Relaxed structures: Mo6C5

In Mo6C5, every Mo atom was replaced by Cr, Ta or W. Each began in the structure of Mo6C5, and the atoms and the lattice relaxed within its symmetry.

Mo6C5 (C2/m), relaxed in WC (SIESTA):
{"group": "C2/m", "cell": {"a": 5.329, "b": 9.259, "c": 5.296, "beta": 109.65}, "sites": [["C", "2d", 0, 0.5, 0.5], ["C", "4g", 0, 0.3332, 0], ["C", "4h", 0, 0.1593, 0.5], ["Mo", "4i", 0.227, 0.5, 0.264], ["Mo", "8j", 0.2382, 0.3214, 0.7401]]}

Cr6C5 (C2/m), relaxed in WC (SIESTA):
{"group": "C2/m", "cell": {"a": 4.969, "b": 8.612, "c": 4.932, "beta": 109.58}, "sites": [["C", "2d", 0, 0.5, 0.5], ["C", "4g", 0, 0.3334, 0], ["C", "4h", 0, 0.1588, 0.5], ["Cr", "4i", 0.2251, 0.5, 0.2725], ["Cr", "8j", 0.2305, 0.3153, 0.7404]]}

Ta6C5 (C2/m), relaxed in WC (SIESTA):
{"group": "C2/m", "cell": {"a": 5.429, "b": 9.408, "c": 5.422, "beta": 109.69}, "sites": [["C", "2d", 0, 0.5, 0.5], ["C", "4g", 0, 0.3355, 0], ["C", "4h", 0, 0.167, 0.5], ["Ta", "4i", 0.2395, 0.5, 0.2607], ["Ta", "8j", 0.2438, 0.3262, 0.7478]]}

W6C5 (C2/m), relaxed in WC (SIESTA):
{"group": "C2/m", "cell": {"a": 5.284, "b": 9.155, "c": 5.262, "beta": 109.39}, "sites": [["C", "2d", 0, 0.5, 0.5], ["C", "4g", 0, 0.336, 0], ["C", "4h", 0, 0.174, 0.5], ["W", "4i", 0.2378, 0, 0.7693], ["W", "8j", 0.2298, 0.1572, 0.2307]]}

Ta6C5 (C2/m), held on the lattice of Mo6C5, relaxed in r2SCAN (VASP):
{"group": "C2/m", "cell": {"a": 5.363, "b": 9.375, "c": 5.31, "beta": 109.82}, "sites": [["C", "2d", 0, 0.5, 0.5], ["C", "4g", 0, 0.3361, 0], ["C", "4h", 0, 0.1675, 0.5], ["Ta", "4i", 0.2427, 0.5, 0.2574], ["Ta", "8j", 0.2465, 0.3279, 0.749]]}

Ta6C5 (C2/m), held on the lattice of Mo6C5, relaxed in PBEsol (GPAW):
{"group": "C2/m", "cell": {"a": 5.308, "b": 9.228, "c": 5.272, "beta": 109.62}, "sites": [["C", "2d", 0, 0.5, 0.5], ["C", "4g", 0, 0.3357, 0], ["C", "4h", 0, 0.1677, 0.5], ["Ta", "4i", 0.2439, 0.5, 0.2564], ["Ta", "8j", 0.2471, 0.3287, 0.7491]]}

Ta6C5 (C2/m), held on the lattice of Mo6C5, relaxed in WC (SIESTA):
{"group": "C2/m", "cell": {"a": 5.329, "b": 9.259, "c": 5.296, "beta": 109.65}, "sites": [["C", "2d", 0, 0.5, 0.5], ["C", "4g", 0, 0.3357, 0], ["C", "4h", 0, 0.1678, 0.5], ["Ta", "4i", 0.2432, 0.5, 0.2571], ["Ta", "8j", 0.2469, 0.3284, 0.7491]]}
